Al4NAs2Sb (R3m)

This crystal was modelled from Al4PAs2Sb (R3m; itself made from AlAs by substitution) by replacing P by N.

VASP relaxed the cell in PBE, with PBE PAW potentials (N, Al, As, Sb), a 520 eV cutoff, Gaussian smearing of 0.1 eV. A copy was also relaxed with the machine-learned potential MACE-MPA-0.

Computing times, on virtual CPUs of a shared Intel Xeon (Granite Rapids) server
Method | k-points | One run
PBE (VASP) | 10×10×10 | not given
HSE06+D3(BJ) (our DFT code) | 6×6×6 | 86 s on 12 CPUs
MACE-MPA-0 | n/a | under 1 s on 1 CPU
One run is the wall time to compute the 8-atom cell from scratch, at fixed geometry with those k-points, plus any analysis of its bands, orbitals and charges, which differs between methods.

A machine-learned potential finds that this structure, once disturbed, distorts and gains at least 130 meV per atom. The density of states is a broadened average over interpolated bands, and can be 20% or more from the value at the Fermi level itself.

The crystal is trigonal (R3m). Its primitive cell in POSCAR format:
Al4NAs2Sb
1.0
-3.9091 0 0
1.9546 -3.3854 0
1.9546 1.1285 13.0285
Al N As Sb
4 1 2 1
Direct
0.9837 0.9919 0.9756
0.4783 0.2392 0.7175
0.0261 0.513 0.5391
0.519 0.7595 0.2785
0.1224 0.5612 0.6836
0.6054 0.3027 0.9081
0.6438 0.8219 0.4658
0.1212 0.0606 0.1819

At 0 K, MACE-MPA-0 finds it unstable against strain.

Formation energy (eV/atom): PBE gives −0.252, MACE-MPA-0 gives −0.311
Volume per atom (Å³): PBE gives 21.55, MACE-MPA-0 gives 21.30
Density of states at E_F (states/eV per atom): PBE gives 0.08

It has no band gap in PBE.